Relaxed structures: La3Ru4Fe4B6

Shear strain was applied to La3Ru4Fe4B6 between [010] and [100]. The strain is the decrease of the right angle between them, in hundredths of a radian. Indices refer to the conventional cell of the ordered crystal (Fmm2). Only the atoms relaxed in the strained cells.

La3Ru4Fe4B6 (Fmm2), +1.5% shear strain between [010] and [100], spin-polarized, relaxed in PBEsol (VASP):
{"group": "C2", "cell": {"a": 5.297, "b": 16.795, "c": 5.511, "beta": 117.86}, "sites": [["B", "4c", 0.1663, 0.6763, 0.3288], ["B", "4c", 0.1702, 0.4961, 0.338], ["B", "4c", 0.1729, 0.3271, 0.3417], ["Fe", "2b", 0, 0.2517, 0.5], ["Fe", "2b", 0, 0.4116, 0.5], ["Fe", "2b", 0, 0.7518, 0.5], ["Fe", "2b", 0, 0.9118, 0.5], ["La", "2a", 0, 0.0005, 0], ["La", "2a", 0, 0.1866, 0], ["La", "2a", 0, 0.8153, 0], ["Ru", "2a", 0, 0.4105, 0], ["Ru", "2a", 0, 0.588, 0], ["Ru", "2b", 0, 0.0864, 0.5], ["Ru", "2b", 0, 0.5869, 0.5]]}

La3Ru4Fe4B6 (Fmm2), +3% shear strain between [010] and [100], spin-polarized, relaxed in PBEsol (VASP):
{"group": "C2", "cell": {"a": 5.297, "b": 16.795, "c": 5.477, "beta": 117.19}, "sites": [["B", "4c", 0.1682, 0.6763, 0.3288], ["B", "4c", 0.1716, 0.4961, 0.3383], ["B", "4c", 0.1748, 0.3271, 0.3418], ["Fe", "2b", 0, 0.2517, 0.5], ["Fe", "2b", 0, 0.4116, 0.5], ["Fe", "2b", 0, 0.7518, 0.5], ["Fe", "2b", 0, 0.9118, 0.5], ["La", "2a", 0, 0.0004, 0], ["La", "2a", 0, 0.1866, 0], ["La", "2a", 0, 0.8153, 0], ["Ru", "2a", 0, 0.4105, 0], ["Ru", "2a", 0, 0.588, 0], ["Ru", "2b", 0, 0.0862, 0.5], ["Ru", "2b", 0, 0.5871, 0.5]]}

La3Ru4Fe4B6 (Fmm2), +4.5% shear strain between [010] and [100], spin-polarized, relaxed in PBEsol (VASP):
{"group": "C2", "cell": {"a": 5.298, "b": 16.795, "c": 5.442, "beta": 116.52}, "sites": [["B", "4c", 0.17, 0.6763, 0.3289], ["B", "4c", 0.173, 0.496, 0.3387], ["B", "4c", 0.1769, 0.3272, 0.3422], ["Fe", "2b", 0, 0.2517, 0.5], ["Fe", "2b", 0, 0.4115, 0.5], ["Fe", "2b", 0, 0.7518, 0.5], ["Fe", "2b", 0, 0.9119, 0.5], ["La", "2a", 0, 0.0002, 0], ["La", "2a", 0, 0.1868, 0], ["La", "2a", 0, 0.8153, 0], ["Ru", "2a", 0, 0.4105, 0], ["Ru", "2a", 0, 0.5879, 0], ["Ru", "2b", 0, 0.086, 0.5], ["Ru", "2b", 0, 0.5873, 0.5]]}
